Relaxed structures: CdMnO2

In CdMnO2, every Mn atom was replaced by Cr, Fe or Co. Each began in the structure of CdMnO2, and the atoms and the lattice relaxed within its symmetry.

CdMnO2 (Pmmm), spin-polarized, relaxed in PBE (Quantum ESPRESSO):
{"group": "Pmmm", "cell": {"a": 3.253, "b": 3.289, "c": 4.655}, "sites": [["Cd", "1h", 0.5, 0.5, 0.5], ["Mn", "1a", 0, 0, 0], ["O", "1c", 0, 0, 0.5], ["O", "1f", 0.5, 0.5, 0]]}

CdCoO2 (Pmmm), held on the lattice of CdMnO2, spin-polarized, relaxed in PBE (Quantum ESPRESSO):
{"group": "Pmmm", "cell": {"a": 3.254, "b": 3.289, "c": 4.655}, "sites": [["Cd", "1h", 0.5, 0.5, 0.5], ["Co", "1a", 0, 0, 0], ["O", "1c", 0, 0, 0.5], ["O", "1f", 0.5, 0.5, 0]]}
